Computed properties of Ta3NbCo4Si4 (P-43m)

This crystal was modelled from NbCoSi (F-43m) by replacing 75% of the Nb by Ta in an ordered pattern.

HSE06: hybrid DFT (our DFT code), gave the structure
r2SCAN: meta-GGA DFT (our DFT code), relaxed for itself
SevenNet-0: machine-learned potential, relaxed for itself
M06-SX: hybrid DFT (VASP), relaxed for itself

Computing times, on virtual CPUs of a shared AMD EPYC server
Method | k-points | One run
HSE06 (our DFT code) | 4×4×4 | 74 s on 2 CPUs
r2SCAN (our DFT code) | 4×4×4 | 27 s on 1 CPU
r2SCAN (our DFT code, second run) | 4×4×4 | 26 s on 1 CPU
M06-SX (VASP) | 3×3×3 | not given
SevenNet-0 | n/a | under 1 s on 1 CPU
One run is the wall time to compute the 12-atom cell from scratch, at fixed geometry with those k-points, plus any analysis of its bands, orbitals and charges, which differs between methods. Semilocal runs correct the energies, forces and stresses of M06-SX (VASP) for a coarse k-mesh, and a single run's time leaves them out.

The properties listed below are for a state with no moment on Co. M06-SX is a screened hybrid meta-GGA of the Minnesota family, meant for both molecules and solids.

Band gap (eV): HSE06 gives 1.81, r2SCAN gives 1.36, M06-SX gives 1.94
Formation energy (eV/atom): HSE06 gives −0.543, r2SCAN gives −0.624, SevenNet-0 gives −0.517
Volume per atom (Å³): HSE06 gives 14.41, r2SCAN gives 14.59, SevenNet-0 gives 14.90, M06-SX gives 14.35
Bulk modulus (GPa): SevenNet-0 gives 210
Harmonic-mean electron mass (m_e): r2SCAN gives 0.268, M06-SX gives 1.056
Shear modulus (GPa): SevenNet-0 gives 45
Debye temperature from elasticity (K): SevenNet-0 gives 304

In HSE06 the gap is indirect. GAM in the program VASP disagrees on the shear modulus, giving 128 GPa. LDA in the program VASP disagrees on the shear modulus, giving 122 GPa.

At 0 K, HSE06 finds no imaginary vibration at the zone centre.

The crystal is cubic, P-43m (No. 215), with a = 5.571 Å. Its sites are Si 3c (0, 1/2, 1/2), 1a (0, 0, 0); Co 4e (0.250, 0.250, 0.250); Ta 3d (0, 0, 1/2); Nb 1b (1/2, 1/2, 1/2).